Crystal record: Ge2VO4 (P42/mbc)

The starting structure is that of Sn2TiO4 (P42/mbc), with Ti replaced by V, and Sn replaced by Ge.

Method
VASP relaxed the atoms and the lattice in PBE+U, with PBE PAW potentials (O, V_pv, Ge_d), a 520 eV cutoff, Gaussian smearing of 0.05 eV, U = 3.25 eV on V d and 3×3×4 k-points along the computed cell's own vectors. r2SCAN was run once at that geometry, with no U, from the same starting spins. The spins are collinear and spin–orbit coupling is left out, so no moment has an orbital part. An atom's moment is the part within a sphere round it, so the atoms' moments needn't add up to the cell's. In a test, such moments on V to Ni lay typically 0.2 to 0.4 μB from measured ordered moments. In a test, a search of spin orders like the one below ended with antiparallel spins for three in four known antiferromagnets, and with parallel ones for seven in eight ferromagnets.

Computing times, on virtual CPUs of a shared Intel Xeon server
Method | k-points | Work | Runs | Total CPU time
PBE+U (VASP) | 3×3×4 | 1 cell of 28 atoms, relaxed | 10 | 4.3 h
r2SCAN (VASP) | 3×3×4 | 1 cell of 28 atoms, fixed geometry | 1 | 58 min
A total includes any relaxation, mostly from another method's geometry, and further runs for band edges, spin states, other properties or references, whose cells and meshes can differ.

The PBE+U formation energy is against the pure elements, each relaxed by the same method but with no U on V. It includes the fitted corrections of Wang et al. (2021) that the Materials Project uses: −0.687 eV for each O and −1.700 eV for each V. In a test on known compounds, such values lay typically 0.05 eV per atom from measured enthalpies, and over 0.18 in one case of ten. It doesn't show whether the crystal is stable against other compounds.

Structure
The crystal is tetragonal (P42/mbc). Its 28-atom cell in fractional coordinates:
a, b, c = 8.174, 8.174, 5.884 Å; α, β, γ = 90°, 90°, 90°
O 0.3926 0.8754 0.5
O 0.6074 0.1246 0.5
O 0.1246 0.3926 0
O 0.8754 0.6074 0
O 0.3754 0.8926 0
O 0.8926 0.6246 0.5
O 0.1074 0.3754 0.5
O 0.6246 0.1074 0
O 0.1679 0.6679 0.75
O 0.6679 0.8321 0.25
O 0.3321 0.1679 0.25
O 0.8321 0.3321 0.75
O 0.1679 0.6679 0.25
O 0.6679 0.8321 0.75
O 0.3321 0.1679 0.75
O 0.8321 0.3321 0.25
V 0 0.5 0.25
V 0.5 0 0.75
V 0 0.5 0.75
V 0.5 0 0.25
Ge 0.3422 0.3306 0.5
Ge 0.6578 0.6694 0.5
Ge 0.6694 0.3422 0
Ge 0.3306 0.6578 0
Ge 0.8306 0.8422 0
Ge 0.8422 0.1694 0.5
Ge 0.1578 0.8306 0.5
Ge 0.1694 0.1578 0

Spin moments in μB, in the same order of atoms:
PBE+U: 0.00 0.00 0.00 0.00 0.00 0.00 0.00 0.00 0.03 0.03 0.03 0.03 −0.03 −0.03 −0.03 −0.03 1.08 1.08 −1.08 −1.08 0.00 0.00 0.00 0.00 0.00 0.00 0.00 0.00
r2SCAN: 0.00 0.00 0.00 0.00 0.00 0.00 0.00 0.00 0.03 0.03 0.03 0.03 −0.03 −0.03 −0.03 −0.03 1.06 1.06 −1.06 −1.06 0.00 0.00 0.00 0.00 0.00 0.00 0.00 0.00

Results
Net spin moment of the 28-atom cell: PBE+U gives 0.00 μB, r2SCAN gives 0.00 μB
Formation energy: PBE+U gives −1.962 eV/atom
Volume: PBE+U gives 14.04 Å³ per atom

In PBE+U the state given has antiparallel spins that cancel, and a gap at the computed k-points. Its spins started with sizes of 3 μB on V. The crystal was first relaxed from a start with parallel spins, and two other patterns of signs were then tried at that geometry. The lower lay 89 meV per atom of V below the first state, so it was relaxed in its turn and is the one given. The first had parallel spins, with a net moment of 4.57 μB for this cell. An order that wasn't tried may lie lower. The relaxation kept the symmetry of the atoms and their starting spins. Any distortions of under 0.02 Å were then averaged out.